Relaxed structures: Ga2O3

In Ga2O3, every O atom was replaced by S or Se. Each began in the structure of Ga2O3, and the atoms and the lattice relaxed within its symmetry.

Ga2O3 (R-3c), relaxed in TM (VASP):
{"group": "R-3c", "cell": {"a": 5.027, "c": 13.489}, "sites": [["Ga", "12c", 0, 0, 0.1432], ["O", "18e", 0, 0.3024, 0.25]]}

Ga2O3 (R-3c), relaxed in r2SCAN+SOC (our DFT code):
{"group": "R-3c", "cell": {"a": 4.984, "c": 13.442}, "sites": [["Ga", "12c", 0, 0, 0.1446], ["O", "18e", 0, 0.3036, 0.75]]}

Ga2O3 (R-3c), relaxed in CAM-B3LYP (our DFT code):
{"group": "R-3c", "cell": {"a": 4.977, "c": 13.442}, "sites": [["Ga", "12c", 0, 0, 0.1442], ["O", "18e", 0, 0.3041, 0.25]]}

Ga2S3 (R-3c), relaxed in r2SCAN+SOC (our DFT code):
{"group": "R-3c", "cell": {"a": 6.147, "c": 16.668}, "sites": [["Ga", "12c", 0, 0, 0.1459], ["S", "18e", 0, 0.3025, 0.75]]}

Ga2S3 (R-3c), relaxed in HSE06 (our DFT code):
{"group": "R-3c", "cell": {"a": 6.141, "c": 16.624}, "sites": [["Ga", "12c", 0, 0, 0.1453], ["S", "18e", 0, 0.3012, 0.25]]}

Ga2S3 (R-3c), relaxed in CAM-B3LYP (our DFT code):
{"group": "R-3c", "cell": {"a": 6.155, "c": 16.709}, "sites": [["Ga", "12c", 0, 0, 0.1422], ["S", "18e", 0, 0.3015, 0.75]]}

Ga2Se3 (R-3c), relaxed in r2SCAN (our DFT code):
{"group": "R-3c", "cell": {"a": 6.505, "c": 17.636}, "sites": [["Ga", "12c", 0, 0, 0.1459], ["Se", "18e", 0, 0.3015, 0.75]]}

Ga2Se3 (R-3c), relaxed in LDA (GPAW):
{"group": "R-3c", "cell": {"a": 6.435, "c": 17.388}, "sites": [["Ga", "12c", 0, 0, 0.146], ["Se", "18e", 0, 0.2995, 0.75]]}

Ga2Se3 (R-3c), relaxed in TM (VASP):
{"group": "R-3c", "cell": {"a": 6.481, "c": 17.544}, "sites": [["Ga", "12c", 0, 0, 0.1474], ["Se", "18e", 0, 0.3018, 0.25]]}

Ga2Se3 (R-3c), relaxed in HSE06 (our DFT code):
{"group": "R-3c", "cell": {"a": 6.496, "c": 17.587}, "sites": [["Ga", "12c", 0, 0, 0.1448], ["Se", "18e", 0, 0.2996, 0.25]]}
